Tetragonal CdZrO2Br2 from first principles

This crystal was modelled from CaZrO2Cl2 (P4mm; itself made from LaOI by substitution) by replacing Ca by Cd, then replacing Cl by Br.

We optimised the atoms and lattice with plane-wave PBE+D3(BJ) in our DFT code, keeping the symmetry. We then ran the hybrid r2SCANh (VASP) and r2SCAN (GPAW) on the result.

Computing times, on virtual CPUs of a shared Intel Xeon (Granite Rapids) server
Method | k-points | One run
PBE+D3(BJ) (our DFT code) | 7×7×3 | 22 s on 1 CPU
r2SCAN (GPAW) | 7×7×3 | not given
r2SCANh (VASP) | 4×4×2 | not given
One run is the wall time to compute the 6-atom cell from scratch, at fixed geometry with those k-points, plus any analysis of its bands, orbitals and charges, which differs between methods.

A machine-learned potential finds that this structure, once disturbed, distorts and gains at least 85 meV per atom. The formation energy's elemental references include the Br2 molecule.

The crystal is tetragonal (P4mm). Its primitive cell in extended XYZ format, in Å:
6
Lattice="3.6815 0 0 0 3.6815 0 0 0 8.4206" pbc="T T T"
O 0 1.841 8.271
O 1.841 0 8.271
Br 1.841 1.841 5.618
Br 0 0 2.772
Cd 1.841 1.841 1.365
Zr 0 0 7.385

Zr has 4 Br at 3.15 and 4 O at 2.04 Å; Cd has 4 Br at 2.96 and 4 O at 2.38 Å.

At 0 K, PBE+D3(BJ) finds a vibration that is very soft or unstable.

Band gap (eV): PBE+D3(BJ) gives 1.44, r2SCANh gives 2.79, r2SCAN gives 2.00
Formation energy (eV/atom): PBE+D3(BJ) gives −1.958
Volume per atom (Å³): PBE+D3(BJ) gives 19.02
Harmonic-mean electron mass (m_e): PBE+D3(BJ) gives 0.410
Highest TO phonon at Γ (cm⁻¹): PBE+D3(BJ) gives 554

In PBE+D3(BJ) the gap is direct; the valence edge is mainly O p; the conduction edge is mainly Cd s. Local-orbital vdW-DF-cx in the program SIESTA has no result, as it relaxes the parent to another structure. The machine-learned potential MACE-MPA-0+D3(BJ) has no result, as it relaxes the parent to another structure.